Computed properties of Li2CaMgCl6 (R3)

The starting structure is a calculated one from the Alexandria database (agm004962500).

Method
Structure relaxed by PBEsol in the program VASP. Relaxed separately: the hybrid HSE06 (VASP) and the machine-learned potential SevenNet-l3i5.

Computing times, on virtual CPUs of a shared Intel Xeon server
Method | k-points | One run
PBEsol (VASP) | 5×5×5 | not given
r2SCAN (GPAW) | 5×5×5 | 4.4 min on 8 CPUs
DD-RSH-CAM (VASP) | 3×3×3 | not given
HSE06 (VASP) | 3×3×3 | not given
SevenNet-l3i5 | n/a | under 1 s on 1 CPU
One run is the wall time to compute the 10-atom cell from scratch, at fixed geometry with those k-points, plus any analysis of its bands, orbitals and charges, which differs between methods. One run of DD-RSH-CAM (VASP) leaves out the run for its permittivity. Semilocal runs correct the energies, forces and stresses of HSE06 (VASP) for a coarse k-mesh, and a single run's time leaves them out.

The HSE06 k-mesh is coarse, which can put its gap about 0.05 eV off.

Structure
The crystal is trigonal (R3). Its primitive cell in extended XYZ format, in Å:
10
Lattice="3.2135 1.8553 5.889 -3.2135 1.8553 5.889 0 -3.7106 5.889" pbc="T T T"
Li 0 0 17.619
Li 0 0 8.852
Mg 0 0 5.424
Cl -1.057 1.917 10.07
Cl 2.189 -0.043 10.07
Cl -1.132 -1.874 10.07
Cl -1.936 0.132 7.033
Cl 1.083 1.611 7.033
Cl 0.854 -1.743 7.033
Ca 0 0 14.175

Li has 6 Cl at 2.45 to 2.66 Å; Ca has 6 Cl at 2.67 to 2.74 Å; Mg has 6 Cl at 2.49 to 2.52 Å.

Stability
At 0 K, PBEsol finds no imaginary vibration at the zone centre.

Properties
Property | Method and value
Band gap (eV) | PBEsol gives 5.63, HSE06 gives 7.06
Formation energy (eV/atom) | PBEsol gives −2.041, HSE06 gives −2.108, SevenNet-l3i5 gives −2.011
Volume per atom (Å³) | PBEsol gives 21.07, HSE06 gives 21.81, SevenNet-l3i5 gives 22.14
Bulk modulus (GPa) | PBEsol gives 33, SevenNet-l3i5 gives 31
Harmonic-mean electron mass (m_e) | HSE06 gives 0.414
Harmonic-mean hole mass (m_e) | HSE06 gives 1.24

In PBEsol the gap is direct; the valence edge is mainly Cl p; the conduction edge is mainly Cl s and Mg s. The hybrid DD-RSH-CAM in the program VASP disagrees on the band gap, giving 8.86 eV. SOGGA11 in the program VASP has no result, as its relaxation didn't settle in 14 steps.